Computed properties of Sr2TeCl2 (R-3m)

This crystal was built from Sr2TeBr2 (R-3m) by replacing Br by Cl.

HSE06+D3: hybrid DFT (VASP), gave the structure
r2SCAN+D3(BJ): meta-GGA DFT (VASP), relaxed for itself
r2SCAN+rVV10: meta-GGA DFT (VASP), relaxed for itself
SCAN+rVV10: meta-GGA DFT (VASP), relaxed for itself

Computing times, on virtual CPUs of a shared Intel Xeon server
Method | k-points | One run
HSE06+D3 (VASP) | 3×3×3 | 3.7 min on 1 CPU
r2SCAN+D3(BJ) (VASP) | 6×6×6 | 1.8 min on 1 CPU
r2SCAN+rVV10 (VASP) | 6×6×6 | 2.7 min on 2 CPUs
SCAN+rVV10 (VASP) | 6×6×6 | 2.8 min on 1 CPU
DD-PBE0 (VASP) | 4×4×4 | 3.1 min on 6 CPUs
One run is the wall time to compute the 5-atom cell from scratch, at fixed geometry with those k-points, plus any analysis of its bands, orbitals and charges, which differs between methods. One run of DD-PBE0 (VASP) leaves out the run for its permittivity. Semilocal runs correct the energies, forces and stresses of HSE06+D3 (VASP) for a coarse k-mesh, and a single run's time leaves them out.

Spin-orbit coupling is left out of the properties listed below, though the crystal holds Te. HSE06+D3 (VASP): In tests on layered crystals, this functional mostly had a layer's own lattice within 1%, but put the layers 2 to 3% too far apart. SCAN+rVV10 is the meta-GGA SCAN with nonlocal correlation for dispersion forces. SCAN+rVV10 typically makes a semiconductor's gap 0.8 eV too narrow. The HSE06+D3 k-mesh is coarse, which can put its gap about 0.1 eV off.

The crystal is trigonal (R-3m). Its primitive cell in fractional coordinates:
a, b, c = 4.56, 4.56, 9.889 Å; α, β, γ = 103.33°, 103.33°, 60°
Cl 0.2183 0.2183 0.655
Cl 0.7817 0.7817 0.345
Sr 0.4032 0.4032 0.2096
Sr 0.5968 0.5968 0.7904
Te 0 0 0

Sr has 3 Cl at 2.93 and 3 Te at 3.31 Å.

Property | HSE06+D3 | r2SCAN+D3(BJ) | r2SCAN+rVV10 | SCAN+rVV10
Band gap (eV) | 3.65 | 3.15 | 3.09 | 3.07
Formation energy (eV/atom) | n/a | −2.494 | −2.480 | −2.446
Volume per atom (Å³) | 34.33 | 33.55 | 33.53 | 33.30
Bulk modulus (GPa) | 17 | 19 | n/a | n/a
Harmonic-mean electron mass (m_e) | n/a | 0.581 | 0.572 | 0.565
Harmonic-mean hole mass (m_e) | n/a | 0.73 | 0.72 | 0.71
Shear modulus (GPa) | 9 | 10 | n/a | n/a

In HSE06+D3 the gap is indirect; the valence edge is mainly Te p.

At 0 K, rev-vdW-DF2 in the program VASP finds no imaginary vibration at the zone centre.